Relaxed structures: NbWTe4

In a sheet of NbWTe4, every Te atom was replaced by S or Se. Each began in the structure of NbWTe4, and the atoms and the in-plane lattice relaxed within its symmetry.

A sheet of NbWTe4, relaxed in PBEsol (Quantum ESPRESSO):
6
Lattice="6.1443 0 0 0 3.5438 0 0 0 16.75" pbc="T T F"
Te 4.114 0 6.453
Te 1.009 1.772 6.604
W 6.035 0 8.373
Nb 3.176 1.772 8.373
Te 1.009 1.772 10.143
Te 4.114 0 10.293

A sheet of NbWTe4, relaxed in rev-vdW-DF2 (VASP):
6
Lattice="6.1936 0 0 0 3.574 0 0 0 16.75" pbc="T T F"
Te 4.151 0 6.443
Te 1.012 1.787 6.6
W 6.08 0 8.373
Nb 3.206 1.787 8.373
Te 1.012 1.787 10.147
Te 4.151 0 10.304

A sheet of NbWTe4, relaxed in PBE (CP2K):
6
Lattice="6.2994 0 0 0 3.6395 0 0 0 16.75" pbc="T T F"
Te 4.222 0 6.457
Te 1.027 1.82 6.6
W 6.197 0 8.373
Nb 3.253 1.82 8.373
Te 1.027 1.82 10.147
Te 4.222 0 10.289

A sheet of NbWS4, relaxed in rev-vdW-DF2 (VASP):
6
Lattice="5.6583 0 0 0 3.2602 0 0 0 16.3152" pbc="T T F"
S 3.806 0 6.577
S 0.907 1.63 6.615
W 5.634 0 8.158
Nb 2.858 1.63 8.158
S 3.806 0 9.738
S 0.907 1.63 9.7

A sheet of NbWSe4, relaxed in rev-vdW-DF2 (VASP):
6
Lattice="5.8579 0 0 0 3.3847 0 0 0 16.5104" pbc="T T F"
Se 3.93 0 6.535
Se 0.95 1.692 6.613
W 5.8 0 8.255
Nb 2.989 1.692 8.255
Se 0.95 1.692 9.898
Se 3.93 0 9.976

A sheet of NbWSe4, relaxed in PBE (CP2K):
6
Lattice="5.9124 0 0 0 3.4101 0 0 0 16.5104" pbc="T T F"
Se 3.97 0 6.543
Se 0.955 1.705 6.611
W 5.865 0 8.255
Nb 3.007 1.705 8.255
Se 0.955 1.705 9.9
Se 3.97 0 9.967
